Relaxed structures: Hg2NBr

In Hg2NBr at 2 GPa, every Br atom was replaced by Cl or I. Each began in the structure of Hg2NBr, and the atoms and the lattice relaxed at 2 GPa within its symmetry.

Hg2NBr (R3m), at 2 GPa, relaxed in PBE:
{"group": "R3m", "cell": {"a": 3.898, "c": 21.914}, "sites": [["Br", "3a", 0, 0, 0.3828], ["Hg", "3a", 0, 0, 0.5254], ["Hg", "3a", 0, 0, 0.9695], ["N", "3a", 0, 0, 0.8723]]}

Hg2NCl (R3m), at 2 GPa, relaxed in PBE:
{"group": "R3m", "cell": {"a": 3.865, "c": 21.242}, "sites": [["Cl", "3a", 0, 0, 0.6184], ["Hg", "3a", 0, 0, 0.0276], ["Hg", "3a", 0, 0, 0.4762], ["N", "3a", 0, 0, 0.1278]]}

Hg2NI (R3m), at 2 GPa, relaxed in PBE:
{"group": "R3m", "cell": {"a": 3.97, "c": 22.706}, "sites": [["Hg", "3a", 0, 0, 0.0338], ["Hg", "3a", 0, 0, 0.4725], ["I", "3a", 0, 0, 0.616], ["N", "3a", 0, 0, 0.1277]]}
